Computed properties of Sc3Zn (Pm-3m)

Sc3Zn was built from Pt3In (Pm-3m) by replacing In by Zn, then replacing Pt by Sc.

Method
VASP relaxed the cell in PBEsol, with PBE PAW potentials (Sc_sv, Zn), a 450 eV cutoff, Gaussian smearing of 0.1 eV. A copy was also relaxed with the machine-learned potential PET-OMat-S, r2SCAN (VASP) and RPBE (Quantum ESPRESSO).

Computing times, on virtual CPUs of a shared server
Method | k-points | One run
PBEsol (VASP) | 10×10×10 | not given
RPBE (Quantum ESPRESSO) | 10×10×10 | 2.2 min on 1 CPU
r2SCAN (VASP) | 10×10×10 | not given
PET-OMat-S | n/a | under 1 s on 1 CPU
One run is the wall time to compute the 4-atom cell from scratch, at fixed geometry with those k-points, plus any analysis of its bands, orbitals and charges, which differs between methods.

A machine-learned potential finds that this structure, once disturbed, distorts and gains at least 50 meV per atom. The density of states is a broadened average over interpolated bands, and can be 20% or more from the value at the Fermi level itself. The Fermi velocity is from interpolated bands, which at times puts it 10 to 20% too low.

Properties
Property | PBEsol | PET-OMat-S | r2SCAN | RPBE
Formation energy (eV/atom) | −0.109 | −0.101 | −0.117 | −0.095
Volume per atom (Å³) | 20.37 | 21.44 | 21.23 | 22.21
Bulk modulus (GPa) | 64 | 56 | n/a | n/a
Density of states at E_F (states/eV per atom) | 1.37 | n/a | 1.25 | 1.46
Shear modulus (GPa) | 38 | 31 | n/a | n/a
Debye temperature from elasticity (K) | 368 | 335 | n/a | n/a
Highest phonon at Γ (cm⁻¹) | 271 | 246 | n/a | n/a
Mean Fermi velocity (10⁵ m/s) | 1.8 | n/a | 2.0 | 1.7

It has no band gap in PBEsol, and the states at the Fermi level are mainly Sc d.

Stability
At 0 K, PBEsol finds no imaginary vibration at the zone centre, though PET-OMat-S finds it unstable, with imaginary vibration in a supercell of 32 atoms (down to 94i cm⁻¹).

Structure
The crystal is cubic (Pm-3m). Its primitive cell in extended XYZ format, in Å:
4
Lattice="4.3353 0 0 0 4.3353 0 0 0 4.3353" pbc="T T T"
Zn 0 0 0
Sc 0 2.168 2.168
Sc 2.168 0 2.168
Sc 2.168 2.168 0